La2CrVO6 (P4/mmm)

This crystal was derived from La2TiVO6 (P4/mmm; itself made from LaTiO3 by substitution) by replacing Ti by Mn, then replacing Mn by Cr.

PBE: plane-wave DFT (Quantum ESPRESSO), gave the structure
PBE+U: plane-wave DFT (VASP; U = 3.1 eV on V d, U = 3 eV on Cr d, U = 4.5 eV on Mn d, U = 5.3 eV on Fe d), at the PBE geometry
MACE-MPA-0: machine-learned potential, relaxed for itself

Computing times, on virtual CPUs of a shared server
Method | k-points | One run
PBE (Quantum ESPRESSO) | 8×8×4 | 8.9 min on 8 CPUs
PBE+U (VASP) | 8×8×4 | not given
MACE-MPA-0 | n/a | under 1 s on 1 CPU
One run is the wall time to compute the 10-atom cell from scratch, at fixed geometry with those k-points, plus any analysis of its bands, orbitals and charges, which differs between methods.

A machine-learned potential finds that this structure, once disturbed, distorts and gains at least 92 meV per atom. The last PBE run on this cell left a force of 0.12 eV/Å and a stress of 2.2 GPa, so it isn't at rest in the electronic state that this run found. The density of states is a broadened average over interpolated bands, and can be 20% or more from the value at the Fermi level itself. PBE often misses the gap of magnetic compounds like this one. The spins were started parallel, and another order may lie lower.

Method | Formation energy (eV/atom) | Spin moment per atom (μB) | Volume per atom (Å³) | Density of states at E_F (states/eV per atom)
PBE | −2.766 | 0.32 | 11.94 | 0.44
PBE+U | n/a | 0.50 | n/a | 0.04
MACE-MPA-0 | n/a | n/a | 12.26 | n/a

It has no band gap in PBE, and the states at the Fermi level are mainly V d. In VASP, PBE converged to another spin state.

At 0 K, MACE-MPA-0 finds it unstable, with imaginary vibration at the zone centre (down to 60i cm⁻¹).

Tetragonal, P4/mmm (No. 123), with a = 3.894 Å, c = 7.871 Å
O 2h (1/2, 1/2, 0.248), 2f (0, 1/2, 0), 2e (0, 1/2, 1/2)
Cr 1c (1/2, 1/2, 0)
V 1d (1/2, 1/2, 1/2)
La 2g (0, 0, 0.246)